Computed properties of LaPtNiAl (R3m)

The starting structure is a calculated one from the Alexandria database (agm005211887).

Structure relaxed by r2SCAN in our DFT code. Relaxed separately: the hybrid HSE06 (our DFT code).

Computing times, on virtual CPUs of a shared AMD EPYC server
Method | k-points | One run
r2SCAN (our DFT code) | 10×10×10 | 56 s on 1 CPU
r2SCAN+rVV10 (our DFT code) | 10×10×10 | 61 s on 1 CPU
SCAN+rVV10 (VASP) | 10×10×10 | not given
HSE06 (our DFT code) | 8×8×8 | 69 s on 4 CPUs
HISS+SOC (our DFT code) | 8×8×8 | 2.6 min on 12 CPUs
PBEsol+DMFT (w2dynamics) | 12×12×12 | not given
One run is the wall time to compute the 4-atom cell from scratch, at fixed geometry with those k-points, plus any analysis of its bands, orbitals and charges, which differs between methods. DMFT's k-points and times are for primitive cells, which can have fewer atoms, and one run covers its bands and all the iterations of its loop.

The properties listed below are for a state with no moment on Ni. The plasma energy is the unscreened one, from the bands' slopes on the Fermi surface, which was sampled on a fine grid of its own, and not on the k-mesh. It is not the plasmon's energy, which is shifted by transitions between bands. Among metals that have been measured, Drude fits to optical data mostly come within 10% of such values for simple and noble metals. They are up to about 40% lower for transition metals and their compounds, and lower still for strongly correlated ones. The mean over directions is a root mean square. Spin-orbit coupling can matter with Pt: in tests on metals with 5d elements, it lowered the plasma energy by 5% typically and 17% at most. The resistivity is only the part that phonons cause in a perfect, ordered crystal, by the Boltzmann equation with harmonic phonons and no thermal expansion. In tests, half of 74 compounds measured 1.1 to 2 times r2SCAN's value, or 1.2 to 2.1 times PBEsol's, in part from their defects. A quarter measured more, carbides often several times as much, and a few about a third less than was computed. Spin-orbit coupling is left out, and can matter with Pt: in tests with Ta, W, Re, Ir and Pt, leaving it out put the resistivity 4 to 36% low. The mean over directions is the inverse of the mean conductivity, and is near a polycrystal's value. HSE06 tends to make a metal's bands too wide and its moments too large, so a GGA is often nearer to measurement.

{"space_group": "R3m (No. 160, hexagonal axes)", "abc_angstrom": [4.261, 4.261, 15.151], "angles": [90, 90, 120], "sites": [["Al", "3a", 0, 0, 0.501], ["Ni", "3a", 0, 0, 0.1993], ["La", "3a", 0, 0, 0.9996], ["Pt", "3a", 0, 0, 0.7963]]}

Property | Method and value
Formation energy (eV/atom) | r2SCAN gives −0.868, HSE06 gives −0.921
Volume per atom (Å³) | r2SCAN gives 19.85, HSE06 gives 19.75
Resistivity from phonons at 300 K (mean over directions), in μΩ cm | r2SCAN gives 21.2
Drude plasma energy (mean over directions), in eV | r2SCAN gives 4.95

It has no band gap in r2SCAN. It has none in HSE06 or HISS+SOC either. Dynamical mean-field theory (PBEsol+DMFT in w2dynamics; U = 8.5 eV and J = 0.93 eV on Ni d; no 4f states) describes the paramagnet at 600 K. Such results depend on U and J. The paramagnet is a Fermi liquid. It has a mass enhancement of 1.1 and no large unscreened d moment.

At 0 K, r2SCAN finds no imaginary vibration in a supercell of 256 atoms.